Trigonal In2Au2Pd from first principles

This crystal was derived from In2Au2Sn (P-3m1; itself made from Au3In2 by substitution) by replacing Sn by Pd.

Method
The geometry is from r2SCAN (our DFT code, 500 eV cutoff) under symmetry constraints. Values from PBEsol (our DFT code) follow a separate relaxation.

Computing times, on virtual CPUs of a shared AMD EPYC server
Method | k-points | One run
r2SCAN (our DFT code) | 10×10×6 | 48 s on 1 CPU
PBEsol (our DFT code) | 10×10×6 | 29 s on 1 CPU
revTPSS (VASP) | 10×10×6 | not given
mBEEF (VASP) | 10×10×6 | not given
HSE06 (our DFT code) | 8×8×5 | 51 s on 4 CPUs
HISS+SOC (our DFT code) | 8×8×5 | 1.9 min on 16 CPUs
One run is the wall time to compute the 5-atom cell from scratch, at fixed geometry with those k-points, plus any analysis of its bands, orbitals and charges, which differs between methods.

A machine-learned potential finds that this structure, once disturbed, distorts and gains at least 25 meV per atom. The plasma energy is the unscreened one, from the bands' slopes on the Fermi surface, which was sampled on a fine grid of its own, and not on the k-mesh. It is not the plasmon's energy, which is shifted by transitions between bands. Among metals that have been measured, Drude fits to optical data mostly come within 10% of such values for simple and noble metals. They are up to about 40% lower for transition metals and their compounds, and lower still for strongly correlated ones. The mean over directions is a root mean square. Spin-orbit coupling can matter with Au: in tests on metals with 5d elements, it lowered the plasma energy by 5% typically and 17% at most. The product ρλ of resistivity and mean free path follows from the Fermi surface alone, which was sampled on a fine grid of its own, and not on the k-mesh. It assumes one mean free path λ for all electrons, and gives neither ρ nor λ by itself. The smaller it is, the less resistivity a thin film's or wire's surfaces add. As a guide to real films it is rough: among metals that have been measured, fits to resistivity against thickness match it for some, and are larger for most, at times tenfold. The mean over directions is a harmonic one. Spin-orbit coupling can matter with Au: in tests on W and Pt, it raised ρλ by 10 to 25%.

Structure
Trigonal, P-3m1 (No. 164), with a = 4.565 Å, c = 5.679 Å
In 2d (2/3, 1/3, 0.317)
Pd 1a (0, 0, 0)
Au 2d (1/3, 2/3, 0.191)

Properties
Property | Method and value
Formation energy (eV/atom) | r2SCAN gives −0.278, PBEsol gives −0.223
Volume per atom (Å³) | r2SCAN gives 20.50, PBEsol gives 20.00
Drude plasma energy (mean over directions), in eV | r2SCAN gives 7.47, PBEsol gives 7.40
Resistivity times mean free path, ρλ (mean over directions), in 10⁻¹⁶ Ω m² | r2SCAN gives 10.1, PBEsol gives 9.8

It has no band gap in r2SCAN. It has none in HSE06 or HISS+SOC either.

Stability
At 0 K, PBEsol finds it unstable against strain.